Crystal record: KLiWCl6 (F-43m)

This crystal was built from KNaWCl6 (F-43m; itself made from K2MoCl6 by substitution) by replacing Na by Li.

How was it computed?
We optimised the atoms and lattice with plane-wave PBEsol in VASP, keeping the symmetry. For comparison we relaxed it with the machine-learned potential SevenNet-0.

Computing times, on virtual CPUs of a shared server
Method | k-points | One run
PBEsol (VASP) | 6×6×6 | 2.9 min on 1 CPU
SevenNet-0 | n/a | under 1 s on 1 CPU
One run is the wall time to compute the 9-atom cell from scratch, at fixed geometry with those k-points, plus any analysis of its bands, orbitals and charges, which differs between methods.

A machine-learned potential finds that this structure, once disturbed, distorts and gains at least 95 meV per atom. The density of states is a broadened average over interpolated bands, and can be 20% or more from the value at the Fermi level itself.

Where are the atoms?
The crystal is cubic (F-43m). Its primitive cell in fractional coordinates:
a, b, c = 6.741, 6.741, 6.741 Å; α, β, γ = 60°, 60°, 60°
Li 0.75 0.75 0.75
Cl 0.7536 0.7536 0.2464
Cl 0.7536 0.2464 0.7536
Cl 0.2464 0.7536 0.2464
Cl 0.2464 0.2464 0.7536
Cl 0.2464 0.7536 0.7536
Cl 0.7536 0.2464 0.2464
K 0.25 0.25 0.25
W 0 0 0

What does the calculation predict?
Property | Method and value
Formation energy (eV/atom) | PBEsol gives −1.205, SevenNet-0 gives −1.313
Volume per atom (Å³) | PBEsol gives 24.07, SevenNet-0 gives 26.94
Density of states at E_F (states/eV per atom) | PBEsol gives 0.97

It has no band gap in PBEsol, and the states at the Fermi level are mainly W d.

What is known of its stability?
At 0 K, SevenNet-0 finds it unstable, with imaginary vibration at the zone centre (down to 154i cm⁻¹).